Relaxed structures: Ta2Co3Sn

Films of Ta2Co3Sn with (10-10) faces were cut to different thicknesses. Each has the bulk's composition, and bare surfaces. Indices refer to the conventional cell of the ordered crystal (P63/mmc). The in-plane lattice was held at the bulk's, and all atoms relaxed.

Ta2Co3Sn (P63/mmc), relaxed in PBEsol:
{"group": "P6_3/mmc", "cell": {"a": 4.967, "c": 7.76}, "sites": [["Co", "6h", 0.1781, 0.3562, 0.75], ["Sn", "2a", 0, 0, 0], ["Ta", "4f", "1/3", "2/3", 0.0635]]}

Ta2Co3Sn (P63/mmc), relaxed in r2SCAN+rVV10:
{"group": "P6_3/mmc", "cell": {"a": 4.963, "c": 7.794}, "sites": [["Co", "6h", 0.1779, 0.3558, 0.75], ["Sn", "2a", 0, 0, 0], ["Ta", "4f", "1/3", "2/3", 0.0642]]}

The (10-10) surface of Ta2Co3Sn (P63/mmc), 4.3 Å film, relaxed in r2SCAN:
12
Lattice="4.9795 0 0 0 7.813 0 0 0 16.0649" pbc="T T F"
Co 2.49 1.953 6.467
Ta 0 0.522 6.828
Ta 0 3.384 6.828
Co 1.111 5.86 7.505
Co 3.869 5.86 7.505
Sn 2.49 0 8.032
Sn 2.49 3.906 8.032
Co 1.111 1.953 8.56
Co 3.869 1.953 8.56
Ta 0 4.429 9.237
Ta 0 7.291 9.237
Co 2.49 5.86 9.598

The (10-10) surface of Ta2Co3Sn (P63/mmc), 4.3 Å film, relaxed in PBEsol:
12
Lattice="4.9673 0 0 0 7.7602 0 0 0 16.0649" pbc="T T F"
Co 2.484 1.94 6.471
Ta 0 0.525 6.824
Ta 0 3.356 6.824
Co 1.109 5.82 7.489
Co 3.859 5.82 7.489
Sn 2.484 0 8.032
Sn 2.484 3.88 8.032
Co 1.109 1.94 8.576
Co 3.859 1.94 8.576
Ta 0 4.405 9.241
Ta 0 7.236 9.241
Co 2.484 5.82 9.594

The (10-10) surface of Ta2Co3Sn (P63/mmc), 4.3 Å film, relaxed in r2SCAN+rVV10:
12
Lattice="4.9637 0 0 0 7.793 0 0 0 16.0649" pbc="T T F"
Co 2.482 1.948 6.469
Ta 0 0.522 6.823
Ta 0 3.375 6.823
Co 1.109 5.845 7.5
Co 3.855 5.845 7.5
Sn 2.482 0 8.032
Sn 2.482 3.896 8.032
Co 1.109 1.948 8.565
Co 3.855 1.948 8.565
Ta 0 4.418 9.242
Ta 0 7.271 9.242
Co 2.482 5.845 9.596

The (10-10) surface of Ta2Co3Sn (P63/mmc), 8.6 Å film, relaxed in r2SCAN:
24
Lattice="4.9795 0 0 0 7.813 0 0 0 20.3669" pbc="T T F"
Co 2.49 1.953 6.487
Ta 0 0.691 6.752
Ta 0 3.216 6.752
Co 1.052 5.86 7.54
Co 3.928 5.86 7.54
Sn 2.49 3.941 7.899
Sn 2.49 7.778 7.899
Co 1.199 1.953 8.758
Co 3.781 1.953 8.758
Ta 0 4.381 9.495
Ta 0 7.338 9.495
Co 2.49 5.86 9.596
Co 0 1.953 10.771
Ta 2.49 0.475 10.872
Ta 2.49 3.432 10.872
Co 1.291 5.86 11.609
Co 3.689 5.86 11.609
Sn 0 0.035 12.468
Sn 0 3.872 12.468
Co 1.438 1.953 12.827
Co 3.542 1.953 12.827
Ta 2.49 4.597 13.615
Ta 2.49 7.122 13.615
Co 0 5.86 13.88

The (10-10) surface of Ta2Co3Sn (P63/mmc), 8.6 Å film, relaxed in PBEsol:
24
Lattice="4.9673 0 0 0 7.7602 0 0 0 20.3669" pbc="T T F"
Co 2.484 1.94 6.485
Ta 0 0.662 6.779
Ta 0 3.218 6.779
Co 1.058 5.82 7.54
Co 3.909 5.82 7.54
Sn 2.484 3.907 7.91
Sn 2.484 7.733 7.91
Co 1.189 1.94 8.761
Co 3.779 1.94 8.761
Ta 0 4.35 9.494
Ta 0 7.29 9.494
Co 2.484 5.82 9.594
Co 0 1.94 10.773
Ta 2.484 0.47 10.873
Ta 2.484 3.41 10.873
Co 1.295 5.82 11.606
Co 3.672 5.82 11.606
Sn 0 0.027 12.457
Sn 0 3.853 12.457
Co 1.426 1.94 12.826
Co 3.542 1.94 12.826
Ta 2.484 4.542 13.588
Ta 2.484 7.098 13.588
Co 0 5.82 13.882

The (10-10) surface of Ta2Co3Sn (P63/mmc), 8.6 Å film, relaxed in r2SCAN+rVV10:
24
Lattice="4.9637 0 0 0 7.793 0 0 0 20.3669" pbc="T T F"
Co 2.482 1.948 6.495
Ta 0 0.683 6.757
Ta 0 3.214 6.757
Co 1.051 5.845 7.537
Co 3.913 5.845 7.537
Sn 2.482 3.93 7.91
Sn 2.482 7.76 7.91
Co 1.195 1.948 8.765
Co 3.768 1.948 8.765
Ta 0 4.371 9.498
Ta 0 7.319 9.498
Co 2.482 5.845 9.593
Co 0 1.948 10.773
Ta 2.482 0.474 10.869
Ta 2.482 3.422 10.869
Co 1.287 5.845 11.602
Co 3.677 5.845 11.602
Sn 0 0.033 12.457
Sn 0 3.863 12.457
Co 1.431 1.948 12.829
Co 3.533 1.948 12.829
Ta 2.482 4.579 13.61
Ta 2.482 7.11 13.61
Co 0 5.845 13.872

The (10-10) surface of Ta2Co3Sn (P63/mmc), 12.9 Å film, relaxed in r2SCAN:
36
Lattice="4.9795 0 0 0 7.813 0 0 0 24.6688" pbc="T T F"
Co 2.49 1.953 6.495
Ta 0 0.688 6.752
Ta 0 3.219 6.752
Co 1.058 5.86 7.514
Co 3.922 5.86 7.514
Sn 2.49 3.937 7.91
Sn 2.49 7.782 7.91
Co 1.192 1.953 8.768
Co 3.787 1.953 8.768
Ta 0 4.394 9.471
Ta 0 7.325 9.471
Co 2.49 5.86 9.582
Co 0 1.953 10.779
Ta 2.49 0.489 10.888
Ta 2.49 3.417 10.888
Co 1.33 5.86 11.602
Co 3.649 5.86 11.602
Sn 0 0 12.334
Sn 0 3.906 12.334
Co 1.33 1.953 13.067
Co 3.649 1.953 13.067
Ta 2.49 4.396 13.781
Ta 2.49 7.324 13.781
Co 0 5.86 13.89
Co 2.49 1.953 15.086
Ta 0 0.488 15.198
Ta 0 3.419 15.198
Co 1.192 5.86 15.901
Co 3.787 5.86 15.901
Sn 2.49 0.031 16.759
Sn 2.49 3.876 16.759
Co 1.058 1.953 17.155
Co 3.922 1.953 17.155
Ta 0 4.594 17.917
Ta 0 7.125 17.917
Co 2.49 5.86 18.174

The (10-10) surface of Ta2Co3Sn (P63/mmc), 12.9 Å film, relaxed in PBEsol:
36
Lattice="4.9673 0 0 0 7.7602 0 0 0 24.6688" pbc="T T F"
Co 2.484 1.94 6.501
Ta 0 0.659 6.782
Ta 0 3.221 6.782
Co 1.063 5.82 7.514
Co 3.905 5.82 7.514
Sn 2.484 3.905 7.926
Sn 2.484 7.735 7.926
Co 1.184 1.94 8.774
Co 3.784 1.94 8.774
Ta 0 4.36 9.481
Ta 0 7.281 9.481
Co 2.484 5.82 9.584
Co 0 1.94 10.781
Ta 2.484 0.48 10.896
Ta 2.484 3.4 10.896
Co 1.33 5.82 11.6
Co 3.637 5.82 11.6
Sn 0 0 12.334
Sn 0 3.88 12.334
Co 1.33 1.94 13.069
Co 3.637 1.94 13.069
Ta 2.484 4.36 13.773
Ta 2.484 7.28 13.773
Co 0 5.82 13.888
Co 2.484 1.94 15.084
Ta 0 0.48 15.188
Ta 0 3.401 15.188
Co 1.184 5.82 15.895
Co 3.784 5.82 15.895
Sn 2.484 0.025 16.743
Sn 2.484 3.855 16.743
Co 1.063 1.94 17.154
Co 3.905 1.94 17.154
Ta 0 4.539 17.887
Ta 0 7.101 17.887
Co 2.484 5.82 18.168

The (10-10) surface of Ta2Co3Sn (P63/mmc), 12.9 Å film, relaxed in r2SCAN+rVV10:
36
Lattice="4.9637 0 0 0 7.793 0 0 0 24.6688" pbc="T T F"
Co 2.482 1.948 6.508
Ta 0 0.679 6.763
Ta 0 3.217 6.763
Co 1.057 5.845 7.518
Co 3.907 5.845 7.518
Sn 2.482 3.925 7.927
Sn 2.482 7.764 7.927
Co 1.188 1.948 8.78
Co 3.775 1.948 8.78
Ta 0 4.384 9.481
Ta 0 7.306 9.481
Co 2.482 5.845 9.586
Co 0 1.948 10.785
Ta 2.482 0.489 10.893
Ta 2.482 3.407 10.893
Co 1.325 5.845 11.601
Co 3.639 5.845 11.601
Sn 0 0 12.334
Sn 0 3.896 12.334
Co 1.325 1.948 13.068
Co 3.639 1.948 13.068
Ta 2.482 4.386 13.776
Ta 2.482 7.304 13.776
Co 0 5.845 13.884
Co 2.482 1.948 15.083
Ta 0 0.487 15.188
Ta 0 3.409 15.188
Co 1.188 5.845 15.889
Co 3.775 5.845 15.889
Sn 2.482 0.029 16.742
Sn 2.482 3.868 16.742
Co 1.057 1.948 17.151
Co 3.907 1.948 17.151
Ta 0 4.576 17.906
Ta 0 7.114 17.906
Co 2.482 5.845 18.161
